Computed properties of NaK3ZrSe4 (P-43m)

This crystal was modelled from NaAg3ZrSe4 (P-43m) by replacing Ag by K.

The geometry is from r2SCAN (our DFT code, 500 eV cutoff) under symmetry constraints. Single-point runs followed with LDA+SOC (GPAW). Values from PBEsol (our DFT code) follow a separate relaxation.

Computing times, on virtual CPUs of a shared AMD EPYC server
Method | k-points | One run
r2SCAN (our DFT code) | 4×4×4 | 52 s on 1 CPU
PBEsol (our DFT code) | 4×4×4 | 40 s on 1 CPU
LDA+SOC (GPAW) | 4×4×4 | not given
mBJ (VASP) | 4×4×4 | not given
r2SCAN0 (VASP) | 2×2×2 | not given
HSE06 (our DFT code) | 2×2×2 | 44 s on 1 CPU
One run is the wall time to compute the 9-atom cell from scratch, at fixed geometry with those k-points, plus any analysis of its bands, orbitals and charges, which differs between methods.

A machine-learned potential finds that this structure, once disturbed, distorts and gains at least 134 meV per atom.

data_NaK3ZrSe4
_symmetry_space_group_name_H-M 'P-43m'
_symmetry_Int_Tables_number 215
_cell_length_a 7.713
_cell_length_b 7.713
_cell_length_c 7.713
_cell_angle_alpha 90
_cell_angle_beta 90
_cell_angle_gamma 90
loop_
_atom_site_label
_atom_site_fract_x
_atom_site_fract_y
_atom_site_fract_z
Na1 0 0 0
Se1 0.3087 0.3087 0.3087
Zr1 0.5 0.5 0.5
K1 0 0.5 0.5

Na has 4 Se at 4.12 Å.

At 0 K, r2SCAN finds it unstable, with imaginary vibration at the zone centre (down to 65i cm⁻¹).

Property | r2SCAN | PBEsol | LDA+SOC
Band gap (eV) | 2.38 | 1.88 | 1.58
Formation energy (eV/atom) | −1.254 | −1.019 | n/a
Volume per atom (Å³) | 50.99 | 49.34 | n/a
Harmonic-mean electron mass (m_e) | 0.922 | 0.897 | 0.857
Mean electronic permittivity | 2.58 | 2.79 | n/a

In r2SCAN the gap is direct; the valence edge is mainly Se p; the conduction edge is mainly Na s and K s. mBJ in the program VASP disagrees on the harmonic-mean electron mass, giving 4.187 m_e. HLE16 in the program VASP disagrees on the harmonic-mean electron mass, giving 4.041 m_e.